Relaxed structures: Pt2GaSb

Films of Pt2GaSb with (100) faces were cut to different thicknesses. Each has the bulk's composition, and bare surfaces. Indices refer to the conventional cell of the ordered crystal (Pmn21). The in-plane lattice was held at the bulk's, and all atoms relaxed.

The (100) surface of Pt2GaSb (Pmn21), 5.7 Å film, relaxed in PBEsol (GPAW):
12
Lattice="5.9977 0 0 0 6.168 0 0 0 16.8249" pbc="T T F"
Sb 5.653 0.498 6.315
Pt 1.664 4.946 6.637
Ga 2.641 2.633 6.742
Pt 4.474 4.338 6.676
Pt 1.429 1.137 8.412
Pt 4.422 1.751 8.412
Sb 0.288 3.63 8.412
Ga 3.319 5.658 8.412
Ga 2.641 2.633 10.083
Pt 4.474 4.338 10.149
Pt 1.664 4.946 10.188
Sb 5.653 0.498 10.51

The (100) surface of Pt2GaSb (Pmn21), 7.6 Å film, relaxed in PBEsol (GPAW):
16
Lattice="5.9977 0 0 0 6.168 0 0 0 18.7373" pbc="T T F"
Sb 5.615 0.493 6.184
Ga 2.648 2.712 6.702
Pt 1.64 4.977 6.703
Pt 4.498 4.388 6.795
Pt 1.458 1.153 8.219
Pt 4.388 1.766 8.282
Sb 0.314 3.601 8.464
Ga 3.291 5.583 8.582
Ga 2.707 2.499 10.155
Sb 5.684 0.517 10.274
Pt 4.539 4.237 10.518
Pt 1.609 4.85 10.455
Pt 1.5 1.304 11.942
Pt 4.358 1.893 12.034
Ga 3.35 5.796 12.035
Sb 0.382 3.577 12.554
